Monoclinic YScSe2O6F2 from first principles

This crystal was built from ScSeO3F (P21/m) by replacing 50% of the Sc by Lu in an ordered pattern, then replacing Lu by Y.

We optimised the atoms and lattice with plane-wave r2SCAN in our DFT code, keeping the symmetry. We then ran the hybrid HSE06 (our DFT code) on the result. For comparison we relaxed it with PBEsol (our DFT code).

Computing times, on virtual CPUs of a shared AMD EPYC server
Method | k-points | One run
r2SCAN (our DFT code) | 6×4×4 | 77 s on 1 CPU
PBEsol (our DFT code) | 6×4×4 | 48 s on 1 CPU
r2SCAN+D3(BJ)-ATM (our DFT code) | 6×4×4 | 55 s on 1 CPU
OFR2 (VASP) | 6×4×4 | not given
HSE06 (our DFT code) | 4×2×2 | 54 s on 1 CPU
DSH (our DFT code) | 4×2×2 | 72 s on 1 CPU
HSE06+BSE (VASP) | 6×4×4 | not given
One run is the wall time to compute the 12-atom cell from scratch, at fixed geometry with those k-points, plus any analysis of its bands, orbitals and charges, which differs between methods. One run of DSH (our DFT code) leaves out the run for its permittivity. The time of a method with +BSE in its name includes its semilocal bands and screening, but not the run whose gap it borrows.

The crystal is monoclinic (Pm). Its primitive cell in POSCAR format:
YScSe2O6F2
1.0
0 -0.2978 4.2381
6.8412 0 0
0 6.4199 -0.0662
O F Y Sc Se
6 2 1 1 2
Direct
0.1007 0.75 0.4773
0.9272 0.25 0.5359
0.0361 0.0764 0.173
0.9423 0.9332 0.8155
0.9423 0.5668 0.8155
0.0361 0.4236 0.173
0.5477 0.75 0.1588
0.464 0.25 0.8689
0.0452 0.75 0.1237
0.9592 0.25 0.8682
0.8186 0.75 0.6416
0.1804 0.25 0.3485

Y has 2 F at 2.13 to 2.14 and 5 O at 2.26 to 2.35 Å; Sc has 2 F at 2.10 to 2.14 and 5 O at 2.13 to 2.29 Å; Se has 3 O at 1.66 to 1.73 Å.

Band gap (eV): r2SCAN gives 4.18, HSE06 gives 5.26, PBEsol gives 3.62
Formation energy (eV/atom): r2SCAN gives −2.505, PBEsol gives −2.378
Volume per atom (Å³): r2SCAN gives 15.50, PBEsol gives 15.30
Mean static permittivity: r2SCAN gives 10.0, PBEsol gives 10.7
Harmonic-mean electron mass (m_e): PBEsol gives 2.402
Harmonic-mean hole mass (m_e): PBEsol gives 1.76

In r2SCAN the valence edge is mainly O p. The hybrid DSH in our DFT code disagrees on the band gap, giving 7.10 eV. Excitons were added by the Bethe-Salpeter equation (HSE06+BSE, in VASP), on r2SCAN bands moved rigidly to the gap of HSE06. In tests, such excitons' binding energies lay 10 to 90% above those of published calculations. The ions are held still. In a polar crystal their screening weakens the real binding, at times severalfold if it is well under 1 eV. The equation's k-mesh and limited bands can put its refractive index 5% off, or 10% near the absorption edge. HSE06's gap is often 1 to 3 eV too narrow in a wide-gap crystal, and about 1 eV in a thin film, which puts the excitons too low by as much, and an index up to 15% too high. In HSE06+BSE, the lowest direct exciton's binding energy is 1.42 eV, the lowest bright exciton's energy is 3.85 eV and the mean refractive index at 589 nm is 1.86. The binding energy counts from the smallest direct gap, and that exciton is bright.

At 0 K, r2SCAN finds no imaginary vibration at the zone centre, though PBEsol finds it unstable against strain.